Relaxed structures: NaAg2

In NaAg2, every Ag atom was replaced by In or Au. Each began in the structure of NaAg2, and the atoms and the lattice relaxed within its symmetry.

NaAg2 (Fd-3m), relaxed in revPBE+D3(BJ) (VASP):
{"group": "Fd-3m", "origin": 2, "cell": {"a": 7.811}, "sites": [["Ag", "16d", 0, 0, 0.5], ["Na", "8a", 0.125, 0.125, 0.125]]}

NaIn2 (Fd-3m), relaxed in PBEsol (our DFT code):
{"group": "Fd-3m", "origin": 2, "cell": {"a": 8.663}, "sites": [["In", "16d", 0, 0, 0.5], ["Na", "8a", 0.125, 0.125, 0.125]]}

NaIn2 (Fd-3m), relaxed in revPBE+D3(BJ) (VASP):
{"group": "Fd-3m", "origin": 2, "cell": {"a": 8.644}, "sites": [["In", "16d", 0, 0, 0.5], ["Na", "8a", 0.125, 0.125, 0.125]]}

NaIn2 (Fd-3m), relaxed in r2SCAN (our DFT code):
{"group": "Fd-3m", "origin": 2, "cell": {"a": 8.688}, "sites": [["In", "16d", 0, 0, 0.5], ["Na", "8a", 0.125, 0.125, 0.125]]}

NaAu2 (Fd-3m), relaxed in revPBE+D3(BJ) (VASP):
{"group": "Fd-3m", "origin": 2, "cell": {"a": 7.776}, "sites": [["Au", "16d", 0, 0, 0.5], ["Na", "8a", 0.125, 0.125, 0.125]]}
